Orthorhombic RbNa2CuO2 from first principles

RbNa2CuO2 was modelled from RbNa2AuO2 (Pnnm) by replacing Au by Cu.

How was it computed?
We optimised the atoms and lattice with plane-wave HSE06 in our DFT code, keeping the symmetry. For comparison we relaxed it with r2SCAN (our DFT code) and local-orbital LDA+U (SIESTA; U = 4.5 eV on Cu 3d).

Computing times, on virtual CPUs of a shared AMD EPYC server
Method | k-points | One run
HSE06 (our DFT code) | 5×3×7 | 40 s on 4 CPUs
r2SCAN (our DFT code) | 5×3×7 | 41 s on 1 CPU
LDA+U (SIESTA) | 5×3×7 | not given
r2SCAN0 (VASP) | 3×2×4 | not given
One run is the wall time to compute the 12-atom cell from scratch, at fixed geometry with those k-points, plus any analysis of its bands, orbitals and charges, which differs between methods.

Where are the atoms?
data_RbNa2CuO2
_symmetry_space_group_name_H-M 'Pnnm'
_symmetry_Int_Tables_number 58
_cell_length_a 5.486
_cell_length_b 9.744
_cell_length_c 4.056
_cell_angle_alpha 90
_cell_angle_beta 90
_cell_angle_gamma 90
loop_
_atom_site_label
_atom_site_fract_x
_atom_site_fract_y
_atom_site_fract_z
O1 0.1937 0.6488 0
Na1 0.4613 0.2234 0
Rb1 0 0 0
Cu1 0 0.5 0

What does the calculation predict?
Method | Band gap (eV) | Formation energy (eV/atom) | Volume per atom (Å³) | Harmonic-mean electron mass (m_e)
HSE06 | 3.18 | −1.101 | 18.07 | n/a
r2SCAN | 2.05 | −1.222 | 17.75 | 0.826
LDA+U | 1.96 | n/a | 16.71 | 0.707

r2SCAN0 typically makes a semiconductor's gap 0.7 eV too wide. The hybrid r2SCAN0 in the program VASP disagrees on the band gap, giving 4.22 eV. mBJ in the program VASP has no result, as it failed a test of convergence.

What is known of its stability?
At 0 K, HSE06 finds no imaginary vibration at the zone centre.